Relaxed structures: In5GaP5Sb

In In5GaP5Sb, one Ga atom in 4 was replaced by Si or Sn. All runs used one cell of 48 atoms, in which the atoms and the lattice relaxed.

Si substituting for Ga in In5GaP5Sb (P3m1), 1 in 4, spin-polarized, relaxed in PBE (VASP):
{"group": "P3m1", "cell": {"a": 8.488, "c": 20.797}, "sites": [["Ga", "3d", 0.0029, 0.5014, 0.8257], ["In", "1a", 0, 0, 0.3417], ["In", "1b", "1/3", "2/3", 0.1764], ["In", "1b", "1/3", "2/3", 0.6704], ["In", "1c", "2/3", "1/3", 0.5082], ["In", "1c", "2/3", "1/3", 0.9815], ["In", "3d", 0.0001, 0.5, 0.3415], ["In", "3d", 0.1668, 0.3336, 0.9786], ["In", "3d", 0.1668, 0.3336, 0.5058], ["In", "3d", 0.3296, 0.1648, 0.6713], ["In", "3d", 0.332, 0.166, 0.1781], ["P", "1a", 0, 0, 0.4654], ["P", "1a", 0, 0, 0.9349], ["P", "1b", "1/3", "2/3", 0.2998], ["P", "1b", "1/3", "2/3", 0.7945], ["P", "1c", "2/3", "1/3", 0.633], ["P", "3d", 0.1669, 0.3337, 0.6296], ["P", "3d", 0.3197, 0.1598, 0.7963], ["P", "3d", 0.3331, 0.1665, 0.3008], ["P", "3d", 0.5005, 0.0009, 0.9409], ["P", "3d", 0.5005, 0.001, 0.4655], ["Sb", "1c", "2/3", "1/3", 0.1186], ["Sb", "3d", 0.1659, 0.3319, 0.1163], ["Si", "1a", 0, 0, 0.824]]}

Sn substituting for Ga in In5GaP5Sb (P3m1), 1 in 4, spin-polarized, relaxed in PBE (VASP):
{"group": "P3m1", "cell": {"a": 8.532, "c": 20.861}, "sites": [["Ga", "3d", 0, 0.5, 0.8269], ["In", "1a", 0, 0, 0.3412], ["In", "1b", "1/3", "2/3", 0.1782], ["In", "1b", "1/3", "2/3", 0.6705], ["In", "1c", "2/3", "1/3", 0.5032], ["In", "1c", "2/3", "1/3", 0.982], ["In", "3d", 0.0004, 0.5002, 0.3409], ["In", "3d", 0.1667, 0.3334, 0.5054], ["In", "3d", 0.1685, 0.337, 0.9828], ["In", "3d", 0.3339, 0.167, 0.178], ["In", "3d", 0.336, 0.168, 0.6678], ["P", "1a", 0, 0, 0.4651], ["P", "1a", 0, 0, 0.946], ["P", "1b", "1/3", "2/3", 0.3008], ["P", "1b", "1/3", "2/3", 0.7948], ["P", "1c", "2/3", "1/3", 0.6265], ["P", "3d", 0.0009, 0.5005, 0.4646], ["P", "3d", 0.1669, 0.3338, 0.6295], ["P", "3d", 0.3334, 0.1667, 0.3008], ["P", "3d", 0.3544, 0.1772, 0.7923], ["P", "3d", 0.5004, 0.0008, 0.9418], ["Sb", "1c", "2/3", "1/3", 0.1187], ["Sb", "3d", 0.1667, 0.3334, 0.1194], ["Sn", "1a", 0, 0, 0.8223]]}
